Relaxed structures: La2Au3AgAl4

One point defect at a time was put into La2Au3AgAl4: Al vacancy (site 1 of 3); Au vacancy (5-fold site). The perfect cell has 30 atoms. Its lattice was held, and the atoms relaxed.

La2Au3AgAl4 (P-4m2), relaxed in r2SCAN:
{"group": "P-4m2", "cell": {"a": 4.438, "c": 10.594}, "sites": [["Ag", "1a", 0, 0, 0], ["Al", "1c", 0.5, 0.5, 0.5], ["Al", "1d", 0, 0, 0.5], ["Al", "2g", 0, 0.5, 0.1309], ["Au", "1b", 0.5, 0.5, 0], ["Au", "2g", 0, 0.5, 0.3713], ["La", "2g", 0, 0.5, 0.7495]]}

La2Au3AgAl4 (P-4m2), relaxed in PBEsol:
{"group": "P-4m2", "cell": {"a": 4.408, "c": 10.49}, "sites": [["Ag", "1a", 0, 0, 0], ["Al", "1c", 0.5, 0.5, 0.5], ["Al", "1d", 0, 0, 0.5], ["Al", "2g", 0, 0.5, 0.1311], ["Au", "1b", 0.5, 0.5, 0], ["Au", "2g", 0, 0.5, 0.3711], ["La", "2g", 0, 0.5, 0.7496]]}

A neutral Al vacancy (site 1 of 3) in La2Au3AgAl4 (P-4m2), 30-atom cell, relaxed in r2SCAN:
{"group": "C222", "cell": {"a": 6.276, "b": 18.827, "c": 10.594}, "sites": [["Ag", "2a", 0, 0, 0], ["Ag", "4g", 0, 0.3377, 0], ["Al", "2d", 0, 0, 0.5], ["Al", "4h", 0, 0.1725, 0.5], ["Al", "4h", 0, 0.3295, 0.5], ["Al", "4k", 0.25, 0.25, 0.1229], ["Al", "8l", 0.2487, 0.0812, 0.8654], ["Au", "2b", 0, 0.5, 0], ["Au", "4g", 0, 0.1625, 0], ["Au", "4k", 0.25, 0.25, 0.3629], ["Au", "8l", 0.2497, 0.415, 0.6229], ["La", "4k", 0.25, 0.25, 0.7552], ["La", "8l", 0.2446, 0.4183, 0.2607]]}

A neutral Al vacancy (site 1 of 3) in La2Au3AgAl4 (P-4m2), 30-atom cell, relaxed in PBEsol:
{"group": "C222", "cell": {"a": 6.234, "b": 18.702, "c": 10.49}, "sites": [["Ag", "2a", 0, 0, 0], ["Ag", "4g", 0, 0.3382, 0], ["Al", "2d", 0, 0, 0.5], ["Al", "4h", 0, 0.1715, 0.5], ["Al", "4h", 0, 0.3294, 0.5], ["Al", "4k", 0.25, 0.25, 0.1221], ["Al", "8l", 0.2487, 0.081, 0.8641], ["Au", "2b", 0, 0.5, 0], ["Au", "4g", 0, 0.162, 0], ["Au", "4k", 0.25, 0.25, 0.3624], ["Au", "8l", 0.2462, 0.4161, 0.6218], ["La", "4k", 0.25, 0.25, 0.7551], ["La", "8l", 0.2458, 0.4181, 0.2605]]}

A neutral Au vacancy (5-fold site) in La2Au3AgAl4 (P-4m2), 30-atom cell, relaxed in r2SCAN:
29
Lattice="4.4376 4.4376 0 -8.8752 4.4376 0 0 0 10.5937" pbc="T T T"
Al -6.665 4.445 1.389
Al -2.21 4.43 1.389
Al 2.219 4.438 1.405
La 0 2.219 2.63
La -4.464 2.243 2.668
La -4.412 6.632 2.668
Au -2.205 4.424 3.942
Au -6.671 4.451 3.942
Au 2.219 4.438 3.951
Al 0.001 0.067 5.302
Al -2.151 2.219 5.3
Al 2.151 2.218 5.3
Al -4.438 4.438 5.299
Al -0.001 4.37 5.302
Al -2.219 6.656 5.3
Au 0.043 6.614 6.636
Au -4.481 6.699 6.636
La -6.657 4.439 7.924
La -2.219 4.437 7.924
La 2.219 4.438 7.951
Al -4.443 2.224 9.185
Al -4.432 6.651 9.185
Al 0 2.219 9.269
Au -2.239 2.215 10.589
Ag -4.438 4.438 10.59
Ag 0.003 4.462 10.587
Au -6.636 6.66 10.589
Au -2.219 6.656 10.585
Ag -4.44 8.851 10.587

A neutral Au vacancy (5-fold site) in La2Au3AgAl4 (P-4m2), 30-atom cell, relaxed in PBEsol:
29
Lattice="4.4081 4.4081 0 -8.8162 4.4081 0 0 0 10.4895" pbc="T T T"
Ag -4.408 4.408 0.006
Au -2.204 6.612 0.001
Al -6.625 4.418 1.376
Al -2.192 4.399 1.376
Al 2.204 4.408 1.391
La -4.425 2.219 2.636
La 0 2.204 2.608
La -4.392 6.597 2.636
Au -6.626 4.422 3.906
Au -2.19 4.394 3.906
Au 2.204 4.408 3.928
Al 0.008 0.113 5.294
Al -2.09 2.211 5.292
Al 2.09 2.197 5.292
Al -0.008 4.295 5.294
Al -4.408 4.408 5.252
Al -2.204 6.612 5.253
Au 0.049 6.562 6.573
Au -4.457 6.662 6.573
La -6.584 4.382 7.862
La -2.232 4.434 7.862
La 2.204 4.408 7.876
Al 0 2.204 8.975
Al -4.416 6.624 9.114
Al 0.008 6.6 9.114
Ag -0.006 0.038 10.46
Au -2.174 2.198 10.461
Au 2.174 2.21 10.461
Ag 0.006 4.37 10.46
